Computed properties of TiIrSb (F-43m)

TiIrSb was derived from TiCoSb (F-43m) by replacing Co by Ir.

How was it computed?
Structure relaxed by PBEsol in the program VASP. Also run on that structure: G0W0@PBE (VASP). Relaxed separately: the machine-learned potential PET-OMAD-S.

Computing times, on virtual CPUs of a shared Intel Xeon server
Method | k-points | One run
PBEsol (VASP) | 12×12×12 | 30 s on 1 CPU
r2SCAN (VASP) | 12×12×12 | 3.6 min on 1 CPU
HSE06 (VASP) | 7×7×7 | 5.7 min on 8 CPUs
G0W0@PBE (VASP) | 6×6×6 | 24 min on 8 CPUs
PET-OMAD-S | n/a | under 1 s on 1 CPU
One run is the wall time to compute the 3-atom cell from scratch, at fixed geometry with those k-points, plus any analysis of its bands, orbitals and charges, which differs between methods.

The G0W0@PBE gap is rough, as its k-mesh is coarse. Spin-orbit coupling is left out of the properties listed below, though the crystal holds Ir. The thermal expansion is from quasi-harmonic theory to first order, for the perfect crystal. Against 85 measured crystals, PBEsol's mean coefficient was typically 8% off in insulators and 12% in metals, mostly too low, and one time in ten a quarter off or more. The phonons were computed in supercells, with k-meshes of their own. The learned potential's expansion is only a rough guide: typically 10% off PBEsol's, and at times a third or more.

Where are the atoms?
data_TiIrSb
_symmetry_space_group_name_H-M 'F-43m'
_symmetry_Int_Tables_number 216
_cell_length_a 6.106
_cell_length_b 6.106
_cell_length_c 6.106
_cell_angle_alpha 90
_cell_angle_beta 90
_cell_angle_gamma 90
loop_
_atom_site_label
_atom_site_fract_x
_atom_site_fract_y
_atom_site_fract_z
Ti1 0 0 0
Ir1 0.25 0.25 0.25
Sb1 0 0 0.5

What does the calculation predict?
Property | Method and value
Band gap (eV) | PBEsol gives 0.83, G0W0@PBE gives 1.25
Formation energy (eV/atom) | PBEsol gives −0.810
Volume per atom (Å³) | PBEsol gives 18.97, PET-OMAD-S gives 19.09
Mean linear thermal expansion coefficient at 300 K (10⁻⁶/K) | PBEsol gives 6.46, PET-OMAD-S gives 2.36

In PBEsol the gap is indirect; the valence edge is mainly Ti d; the conduction edge is mainly Ti d. The hybrid HSE06 in the program VASP disagrees on the band gap, giving 1.74 eV.

What is known of its stability?
At 0 K, PBEsol finds no imaginary vibration at the zone centre.